Relaxed structures: Li2TlAsS4

In Li2TlAsS4, a fraction x of the S atoms was replaced by Se. Every composition used one cell of 8 atoms with 4 of these sites, and the atoms and the lattice relaxed.

Li2TlAsS4 (I-42m), relaxed in PBEsol (VASP):
{"group": "I-42m", "cell": {"a": 6.59, "c": 7.978}, "sites": [["As", "2b", 0, 0, 0.5], ["Li", "4d", 0, 0.5, 0.25], ["S", "8i", 0.1944, 0.1944, 0.3465], ["Tl", "2a", 0, 0, 0]]}

Li2TlAsS4 (I-42m), relaxed in AM05 (Quantum ESPRESSO):
{"group": "I-42m", "cell": {"a": 6.615, "c": 8.175}, "sites": [["As", "2b", 0, 0, 0.5], ["Li", "4d", 0, 0.5, 0.25], ["S", "8i", 0.1929, 0.1929, 0.3481], ["Tl", "2a", 0, 0, 0]]}

Li2TlAsS4 (I-42m), relaxed in MS-PBEl (VASP):
{"group": "I-42m", "cell": {"a": 6.664, "c": 8.495}, "sites": [["As", "2b", 0, 0, 0.5], ["Li", "4d", 0, 0.5, 0.25], ["S", "8i", 0.19, 0.19, 0.3519], ["Tl", "2a", 0, 0, 0]]}

Li2TlAsS4 (I-42m), relaxed in SCAN0 (VASP):
{"group": "I-42m", "cell": {"a": 6.595, "c": 8.222}, "sites": [["As", "2b", 0, 0, 0.5], ["Li", "4d", 0, 0.5, 0.25], ["S", "8i", 0.1895, 0.1895, 0.3502], ["Tl", "2a", 0, 0, 0]]}

Li2TlAsS4 (I-42m), relaxed in LDA (SIESTA):
{"group": "I-42m", "cell": {"a": 6.559, "c": 7.728}, "sites": [["As", "2b", 0, 0, 0.5], ["Li", "4d", 0, 0.5, 0.25], ["S", "8i", 0.1985, 0.1985, 0.3419], ["Tl", "2a", 0, 0, 0]]}

Li2TlAsSeS3 (Cm), relaxed in MS-PBEl (VASP):
{"group": "Cm", "cell": {"a": 8.582, "b": 9.5, "c": 6.361, "beta": 131.26}, "sites": [["As", "2a", 0.0085, 0.5, 0.0095], ["Li", "4b", 0.4929, 0.2368, 0.5001], ["S", "2a", 0.045, 0.5, 0.3847], ["S", "4b", 0.1537, 0.3112, 0.007], ["Se", "2a", 0.1567, 0, 0.6069], ["Tl", "2a", 0.4967, 0.5, 0.9846]]}

Li2TlAsSeS3 (Cm), relaxed in HSE06 (VASP):
{"group": "Cm", "cell": {"a": 8.416, "b": 9.406, "c": 6.28, "beta": 130.71}, "sites": [["As", "2a", 0.0099, 0.5, 0.0108], ["Li", "4b", 0.4911, 0.2414, 0.5011], ["S", "2a", 0.0394, 0.5, 0.3805], ["S", "4b", 0.1572, 0.3114, 0.0094], ["Se", "2a", 0.1598, 0, 0.6066], ["Tl", "2a", 0.4944, 0.5, 0.9812]]}

Li2TlAsSeS3 (Cm), relaxed in SCAN0 (VASP):
{"group": "Cm", "cell": {"a": 8.285, "b": 9.366, "c": 6.235, "beta": 130.21}, "sites": [["As", "2a", 0.0106, 0.5, 0.011], ["Li", "4b", 0.4879, 0.242, 0.5012], ["S", "2a", 0.0374, 0.5, 0.3785], ["S", "4b", 0.1599, 0.3117, 0.0107], ["Se", "2a", 0.1621, 0, 0.6058], ["Tl", "2a", 0.4945, 0.5, 0.9808]]}

Li2TlAsSe2S2 (Fmm2), relaxed in AM05 (Quantum ESPRESSO):
{"group": "Fmm2", "cell": {"a": 9.458, "b": 9.7, "c": 8.236}, "sites": [["As", "4a", 0, 0, 0.4907], ["Li", "8b", 0.25, 0.25, 0.2755], ["S", "8d", 0.1904, 0, 0.3386], ["Se", "8c", 0, 0.202, 0.6466], ["Tl", "4a", 0, 0, 0.9879]]}

Li2TlAsSe2S2 (Fmm2), relaxed in r2SCAN (GPAW):
{"group": "Fmm2", "cell": {"a": 9.495, "b": 9.763, "c": 8.319}, "sites": [["As", "4a", 0, 0, 0.4906], ["Li", "8b", 0.25, 0.25, 0.2725], ["S", "8d", 0.1889, 0, 0.3415], ["Se", "8c", 0, 0.1989, 0.6452], ["Tl", "4a", 0, 0, 0.9911]]}

Li2TlAsSe2S2 (Fmm2), relaxed in MS-PBEl (VASP) (doubtful: it relaxed to a cell whose proportions differ from the given one's by over 8%):
{"group": "Fmm2", "cell": {"a": 9.63, "b": 9.688, "c": 8.634}, "sites": [["As", "4a", 0, 0, 0.494], ["Li", "8b", 0.25, 0.25, 0.2587], ["S", "8d", 0.1872, 0, 0.3497], ["Se", "8c", 0, 0.1984, 0.6494], ["Tl", "4a", 0, 0, 0.9904]]}

Li2TlAsSe2S2 (Fmm2), relaxed in HSE06 (VASP):
{"group": "Fmm2", "cell": {"a": 9.488, "b": 9.682, "c": 8.458}, "sites": [["As", "4a", 0, 0, 0.4914], ["Li", "8b", 0.25, 0.25, 0.2686], ["S", "8d", 0.1871, 0, 0.3443], ["Se", "8c", 0, 0.1976, 0.6464], ["Tl", "4a", 0, 0, 0.99]]}

Li2TlAsSe2S2 (Fmm2), relaxed in SCAN0 (VASP):
{"group": "Fmm2", "cell": {"a": 9.43, "b": 9.68, "c": 8.331}, "sites": [["As", "4a", 0, 0, 0.4906], ["Li", "8b", 0.25, 0.25, 0.2701], ["S", "8d", 0.1879, 0, 0.3431], ["Se", "8c", 0, 0.1971, 0.6452], ["Tl", "4a", 0, 0, 0.9927]]}

Li2TlAsSe2S2 (Fmm2), relaxed in LDA (SIESTA):
{"group": "Fmm2", "cell": {"a": 9.152, "b": 9.778, "c": 7.728}, "sites": [["As", "4a", 0, 0, 0.4849], ["Li", "8b", 0.25, 0.25, 0.304], ["S", "8d", 0.1976, 0, 0.3201], ["Se", "8c", 0, 0.2096, 0.6409], ["Tl", "4a", 0, 0, 0.9852]]}

Li2TlAsSe3S (Cm), relaxed in HSE06 (VASP):
{"group": "Cm", "cell": {"a": 8.545, "b": 9.736, "c": 6.378, "beta": 130.76}, "sites": [["As", "2a", 0.0013, 0.5, 0.0106], ["Li", "4b", 0.0084, 0.259, 0.4986], ["S", "2a", 0.0347, 0.5, 0.3783], ["Se", "2a", 0.1545, 0, 0.6154], ["Se", "4b", 0.1531, 0.3037, 0.0063], ["Tl", "2a", 0.4866, 0.5, 0.986]]}

Li2TlAsSe3S (Cm), relaxed in SCAN0 (VASP):
{"group": "Cm", "cell": {"a": 8.416, "b": 9.714, "c": 6.324, "beta": 130.38}, "sites": [["As", "2a", 0.0014, 0.5, 0.0108], ["Li", "4b", 0.0069, 0.259, 0.4986], ["S", "2a", 0.0331, 0.5, 0.3779], ["Se", "2a", 0.1551, 0, 0.6141], ["Se", "4b", 0.1541, 0.3041, 0.0073], ["Tl", "2a", 0.4884, 0.5, 0.9855]]}

Li2TlAsSe4 (I-42m), relaxed in AM05 (Quantum ESPRESSO):
{"group": "I-42m", "cell": {"a": 6.943, "c": 8.337}, "sites": [["As", "2b", 0, 0, 0.5], ["Li", "4d", 0, 0.5, 0.25], ["Se", "8i", 0.1986, 0.1986, 0.3436], ["Tl", "2a", 0, 0, 0]]}

Li2TlAsSe4 (I-42m), relaxed in r2SCAN (GPAW):
{"group": "I-42m", "cell": {"a": 6.977, "c": 8.448}, "sites": [["As", "2b", 0, 0, 0.5], ["Li", "4d", 0, 0.5, 0.25], ["Se", "8i", 0.1962, 0.1962, 0.3461], ["Tl", "2a", 0, 0, 0]]}

Li2TlAsSe4 (I-42m), relaxed in MS-PBEl (VASP):
{"group": "I-42m", "cell": {"a": 6.985, "c": 8.743}, "sites": [["As", "2b", 0, 0, 0.5], ["Li", "4d", 0, 0.5, 0.25], ["Se", "8i", 0.1958, 0.1958, 0.3481], ["Tl", "2a", 0, 0, 0]]}

Li2TlAsSe4 (I-42m), relaxed in SCAN0 (VASP):
{"group": "I-42m", "cell": {"a": 6.929, "c": 8.461}, "sites": [["As", "2b", 0, 0, 0.5], ["Li", "4d", 0, 0.5, 0.25], ["Se", "8i", 0.1943, 0.1943, 0.3464], ["Tl", "2a", 0, 0, 0]]}

Li2TlAsSe4 (I-42m), relaxed in LDA (SIESTA):
{"group": "I-42m", "cell": {"a": 6.886, "c": 7.911}, "sites": [["As", "2b", 0, 0, 0.5], ["Li", "4d", 0, 0.5, 0.25], ["Se", "8i", 0.2053, 0.2053, 0.338], ["Tl", "2a", 0, 0, 0]]}
